Relaxed structures: AlTaC2

In AlTaC2, one Al atom in 9 was replaced by Si, Ga or Ge. All runs used one cell of 36 atoms, in which the atoms and the lattice relaxed.

AlTaC2 (P3m1), relaxed in r2SCAN (VASP):
{"group": "P3m1", "cell": {"a": 3.561, "c": 4.51}, "sites": [["Al", "1b", "1/3", "2/3", 0.5665], ["C", "1b", "1/3", "2/3", 0.0348], ["C", "1c", "2/3", "1/3", 0.5441], ["Ta", "1c", "2/3", "1/3", 0.0845]]}

AlTaC2 (P3m1), relaxed in PBEsol (VASP):
{"group": "P3m1", "cell": {"a": 3.561, "c": 4.46}, "sites": [["Al", "1b", "1/3", "2/3", 0.4375], ["C", "1b", "1/3", "2/3", 0.9626], ["C", "1c", "2/3", "1/3", 0.4514], ["Ta", "1c", "2/3", "1/3", 0.9185]]}

Si substituting for Al in AlTaC2 (P3m1), 1 in 9, relaxed in r2SCAN (VASP):
{"group": "R3m", "cell": {"a": 10.549, "c": 13.967}, "sites": [["Al", "3a", 0, 0, 0.591], ["Al", "3a", 0, 0, 0.9139], ["Al", "18c", 0.0038, 0.3369, 0.9187], ["C", "3a", 0, 0, 0.1051], ["C", "3a", 0, 0, 0.4431], ["C", "3a", 0, 0, 0.7664], ["C", "9b", 0.1034, 0.2069, 0.2678], ["C", "9b", 0.1093, 0.5546, 0.266], ["C", "9b", 0.1109, 0.2219, 0.9316], ["C", "18c", 0.0015, 0.3338, 0.1023], ["Si", "3a", 0, 0, 0.2426], ["Ta", "9b", 0.1094, 0.5547, 0.4128], ["Ta", "9b", 0.1097, 0.2194, 0.4187], ["Ta", "9b", 0.111, 0.5555, 0.7437]]}

Si substituting for Al in AlTaC2 (P3m1), 1 in 9, relaxed in PBEsol (VASP):
{"group": "R3m", "cell": {"a": 10.625, "c": 13.484}, "sites": [["Al", "3a", 0, 0, 0.2609], ["Al", "3a", 0, 0, 0.5867], ["Al", "18c", 0.0002, 0.33, 0.923], ["C", "3a", 0, 0, 0.1055], ["C", "3a", 0, 0, 0.4319], ["C", "3a", 0, 0, 0.7662], ["C", "9b", 0.1035, 0.207, 0.9293], ["C", "9b", 0.11, 0.555, 0.9292], ["C", "9b", 0.1106, 0.5553, 0.261], ["C", "18c", 0.0016, 0.3344, 0.7657], ["Si", "3a", 0, 0, 0.911], ["Ta", "9b", 0.1098, 0.2196, 0.0882], ["Ta", "9b", 0.1101, 0.555, 0.0836], ["Ta", "9b", 0.1106, 0.5553, 0.4139]]}

Ga substituting for Al in AlTaC2 (P3m1), 1 in 9, relaxed in r2SCAN (VASP):
{"group": "R3m", "cell": {"a": 10.632, "c": 13.768}, "sites": [["Al", "3a", 0, 0, 0.263], ["Al", "3a", 0, 0, 0.5931], ["Al", "18c", 0.0009, 0.3335, 0.5969], ["C", "3a", 0, 0, 0.089], ["C", "3a", 0, 0, 0.416], ["C", "3a", 0, 0, 0.743], ["C", "9b", 0.1098, 0.5549, 0.5855], ["C", "9b", 0.1099, 0.555, 0.92], ["C", "9b", 0.11, 0.555, 0.2514], ["C", "18c", 0.0001, 0.3341, 0.4161], ["Ga", "3a", 0, 0, 0.933], ["Ta", "9b", 0.1103, 0.5551, 0.1019], ["Ta", "9b", 0.1103, 0.2206, 0.7687], ["Ta", "9b", 0.1104, 0.5552, 0.7707]]}

Ga substituting for Al in AlTaC2 (P3m1), 1 in 9, relaxed in PBEsol (VASP):
{"group": "R3m", "cell": {"a": 10.737, "c": 13.227}, "sites": [["Al", "3a", 0, 0, 0.5938], ["Al", "3a", 0, 0, 0.9234], ["Al", "18c", 0.0004, 0.3335, 0.9254], ["C", "3a", 0, 0, 0.0854], ["C", "3a", 0, 0, 0.4304], ["C", "3a", 0, 0, 0.758], ["C", "9b", 0.1096, 0.5548, 0.9249], ["C", "9b", 0.1099, 0.5549, 0.5911], ["C", "9b", 0.1099, 0.555, 0.2588], ["C", "18c", 0.0004, 0.3334, 0.0914], ["Ga", "3a", 0, 0, 0.2588], ["Ta", "9b", 0.1105, 0.5552, 0.4261], ["Ta", "9b", 0.1109, 0.2219, 0.0919], ["Ta", "9b", 0.111, 0.2221, 0.4272]]}

Ge substituting for Al in AlTaC2 (P3m1), 1 in 9, relaxed in r2SCAN (VASP):
{"group": "R3m", "cell": {"a": 10.717, "c": 13.396}, "sites": [["Al", "3a", 0, 0, 0.2617], ["Al", "3a", 0, 0, 0.589], ["Al", "18c", 0, 0.3297, 0.9255], ["C", "3a", 0, 0, 0.096], ["C", "3a", 0, 0, 0.4246], ["C", "3a", 0, 0, 0.752], ["C", "9b", 0.1079, 0.2158, 0.9245], ["C", "9b", 0.1099, 0.555, 0.2571], ["C", "9b", 0.11, 0.555, 0.9259], ["C", "18c", 0.0008, 0.3336, 0.7579], ["Ge", "3a", 0, 0, 0.9283], ["Ta", "9b", 0.1102, 0.5551, 0.0927], ["Ta", "9b", 0.1107, 0.2214, 0.753], ["Ta", "9b", 0.111, 0.5555, 0.7663]]}

Ge substituting for Al in AlTaC2 (P3m1), 1 in 9, relaxed in PBEsol (VASP):
{"group": "R3m", "cell": {"a": 10.697, "c": 13.333}, "sites": [["Al", "3a", 0, 0, 0.5949], ["Al", "3a", 0, 0, 0.9223], ["Al", "18c", 0.0002, 0.3302, 0.2586], ["C", "3a", 0, 0, 0.0866], ["C", "3a", 0, 0, 0.4296], ["C", "3a", 0, 0, 0.7584], ["C", "9b", 0.1078, 0.2155, 0.2584], ["C", "9b", 0.11, 0.555, 0.2596], ["C", "9b", 0.1101, 0.5551, 0.5907], ["C", "18c", 0.0009, 0.3336, 0.0916], ["Ge", "3a", 0, 0, 0.2596], ["Ta", "9b", 0.1103, 0.5551, 0.4254], ["Ta", "9b", 0.1108, 0.2217, 0.0863], ["Ta", "9b", 0.1111, 0.2222, 0.4319]]}
